Relaxed structures: La5ScIn2N2

In La5ScIn2N2, every Sc atom was replaced by Ti, Y or Lu. Each began in the structure of La5ScIn2N2, and the atoms and the lattice relaxed within its symmetry.

La5ScIn2N2 (I4/mmm), relaxed in LDA (VASP):
{"group": "I4/mmm", "cell": {"a": 7.093, "c": 9.48}, "sites": [["In", "4c", 0, 0.5, 0], ["La", "2a", 0, 0, 0], ["La", "8f", 0.25, 0.25, 0.25], ["N", "4e", 0, 0, 0.2752], ["Sc", "2b", 0, 0, 0.5]]}

La5ScIn2N2 (I4/mmm), relaxed in SCAN+rVV10 (VASP):
{"group": "I4/mmm", "cell": {"a": 7.21, "c": 9.651}, "sites": [["In", "4c", 0, 0.5, 0], ["La", "2a", 0, 0, 0], ["La", "8f", 0.25, 0.25, 0.25], ["N", "4e", 0, 0, 0.2749], ["Sc", "2b", 0, 0, 0.5]]}

La5ScIn2N2 (I4/mmm), relaxed in WC (SIESTA):
{"group": "I4/mmm", "cell": {"a": 7.207, "c": 9.591}, "sites": [["In", "4c", 0, 0.5, 0], ["La", "2a", 0, 0, 0], ["La", "8f", 0.25, 0.25, 0.25], ["N", "4e", 0, 0, 0.2753], ["Sc", "2b", 0, 0, 0.5]]}

La5TiIn2N2 (I4/mmm), relaxed in PBEsol (our DFT code):
{"group": "I4/mmm", "cell": {"a": 7.167, "c": 9.278}, "sites": [["In", "4c", 0, 0.5, 0], ["La", "2a", 0, 0, 0], ["La", "8f", 0.25, 0.25, 0.25], ["N", "4e", 0, 0, 0.2865], ["Ti", "2b", 0, 0, 0.5]]}

La5TiIn2N2 (I4/mmm), relaxed in r2SCAN+SOC (our DFT code):
{"group": "I4/mmm", "cell": {"a": 7.273, "c": 9.401}, "sites": [["In", "4c", 0, 0.5, 0], ["La", "2a", 0, 0, 0], ["La", "8f", 0.25, 0.25, 0.25], ["N", "4e", 0, 0, 0.2878], ["Ti", "2b", 0, 0, 0.5]]}

La5TiIn2N2 (I4/mmm), relaxed in HSE06 (our DFT code):
{"group": "I4/mmm", "cell": {"a": 7.278, "c": 9.346}, "sites": [["In", "4c", 0, 0.5, 0], ["La", "2a", 0, 0, 0], ["La", "8f", 0.25, 0.25, 0.25], ["N", "4e", 0, 0, 0.2891], ["Ti", "2b", 0, 0, 0.5]]}

La5TiIn2N2 (I4/mmm), relaxed in HISS (our DFT code):
{"group": "I4/mmm", "cell": {"a": 7.293, "c": 9.333}, "sites": [["In", "4c", 0, 0.5, 0], ["La", "2a", 0, 0, 0], ["La", "8f", 0.25, 0.25, 0.25], ["N", "4e", 0, 0, 0.2897], ["Ti", "2b", 0, 0, 0.5]]}

La5TiIn2N2 (I4/mmm), relaxed in WC (SIESTA):
{"group": "I4/mmm", "cell": {"a": 7.224, "c": 9.287}, "sites": [["In", "4c", 0, 0.5, 0], ["La", "2a", 0, 0, 0], ["La", "8f", 0.25, 0.25, 0.25], ["N", "4e", 0, 0, 0.2857], ["Ti", "2b", 0, 0, 0.5]]}

La5YIn2N2 (I4/mmm), relaxed in PBEsol (our DFT code):
{"group": "I4/mmm", "cell": {"a": 7.151, "c": 9.888}, "sites": [["In", "4c", 0, 0.5, 0], ["La", "2a", 0, 0, 0], ["La", "8f", 0.25, 0.25, 0.25], ["N", "4e", 0, 0, 0.2628], ["Y", "2b", 0, 0, 0.5]]}

La5YIn2N2 (I4/mmm), relaxed in r2SCAN+SOC (our DFT code):
{"group": "I4/mmm", "cell": {"a": 7.249, "c": 10.031}, "sites": [["In", "4c", 0, 0.5, 0], ["La", "2a", 0, 0, 0], ["La", "8f", 0.25, 0.25, 0.25], ["N", "4e", 0, 0, 0.2635], ["Y", "2b", 0, 0, 0.5]]}

La5YIn2N2 (I4/mmm), relaxed in HSE06 (our DFT code):
{"group": "I4/mmm", "cell": {"a": 7.246, "c": 10.003}, "sites": [["In", "4c", 0, 0.5, 0], ["La", "2a", 0, 0, 0], ["La", "8f", 0.25, 0.25, 0.25], ["N", "4e", 0, 0, 0.2635], ["Y", "2b", 0, 0, 0.5]]}

La5YIn2N2 (I4/mmm), relaxed in HISS (our DFT code):
{"group": "I4/mmm", "cell": {"a": 7.251, "c": 10.003}, "sites": [["In", "4c", 0, 0.5, 0], ["La", "2a", 0, 0, 0], ["La", "8f", 0.25, 0.25, 0.25], ["N", "4e", 0, 0, 0.2641], ["Y", "2b", 0, 0, 0.5]]}

La5YIn2N2 (I4/mmm), relaxed in WC (SIESTA):
{"group": "I4/mmm", "cell": {"a": 7.197, "c": 9.93}, "sites": [["In", "4c", 0, 0.5, 0], ["La", "2a", 0, 0, 0], ["La", "8f", 0.25, 0.25, 0.25], ["N", "4e", 0, 0, 0.2631], ["Y", "2b", 0, 0, 0.5]]}

La5LuIn2N2 (I4/mmm), relaxed in PBEsol (our DFT code):
{"group": "I4/mmm", "cell": {"a": 7.152, "c": 9.765}, "sites": [["In", "4c", 0, 0.5, 0], ["La", "2a", 0, 0, 0], ["La", "8f", 0.25, 0.25, 0.25], ["Lu", "2b", 0, 0, 0.5], ["N", "4e", 0, 0, 0.2676]]}

La5LuIn2N2 (I4/mmm), relaxed in LDA (VASP):
{"group": "I4/mmm", "cell": {"a": 7.089, "c": 9.677}, "sites": [["In", "4c", 0, 0.5, 0], ["La", "2a", 0, 0, 0], ["La", "8f", 0.25, 0.25, 0.25], ["Lu", "2b", 0, 0, 0.5], ["N", "4e", 0, 0, 0.2675]]}

La5LuIn2N2 (I4/mmm), relaxed in SCAN+rVV10 (VASP):
{"group": "I4/mmm", "cell": {"a": 7.199, "c": 9.836}, "sites": [["In", "4c", 0, 0.5, 0], ["La", "2a", 0, 0, 0], ["La", "8f", 0.25, 0.25, 0.25], ["Lu", "2b", 0, 0, 0.5], ["N", "4e", 0, 0, 0.2674]]}

La5LuIn2N2 (I4/mmm), relaxed in r2SCAN+SOC (our DFT code):
{"group": "I4/mmm", "cell": {"a": 7.249, "c": 9.898}, "sites": [["In", "4c", 0, 0.5, 0], ["La", "2a", 0, 0, 0], ["La", "8f", 0.25, 0.25, 0.25], ["Lu", "2b", 0, 0, 0.5], ["N", "4e", 0, 0, 0.2689]]}

La5LuIn2N2 (I4/mmm), relaxed in HSE06 (our DFT code):
{"group": "I4/mmm", "cell": {"a": 7.246, "c": 9.903}, "sites": [["In", "4c", 0, 0.5, 0], ["La", "2a", 0, 0, 0], ["La", "8f", 0.25, 0.25, 0.25], ["Lu", "2b", 0, 0, 0.5], ["N", "4e", 0, 0, 0.2673]]}

La5LuIn2N2 (I4/mmm), relaxed in HISS (our DFT code):
{"group": "I4/mmm", "cell": {"a": 7.251, "c": 9.9}, "sites": [["In", "4c", 0, 0.5, 0], ["La", "2a", 0, 0, 0], ["La", "8f", 0.25, 0.25, 0.25], ["Lu", "2b", 0, 0, 0.5], ["N", "4e", 0, 0, 0.2679]]}

La5LuIn2N2 (I4/mmm), relaxed in WC (SIESTA):
{"group": "I4/mmm", "cell": {"a": 7.2, "c": 9.801}, "sites": [["In", "4c", 0, 0.5, 0], ["La", "2a", 0, 0, 0], ["La", "8f", 0.25, 0.25, 0.25], ["Lu", "2b", 0, 0, 0.5], ["N", "4e", 0, 0, 0.2674]]}
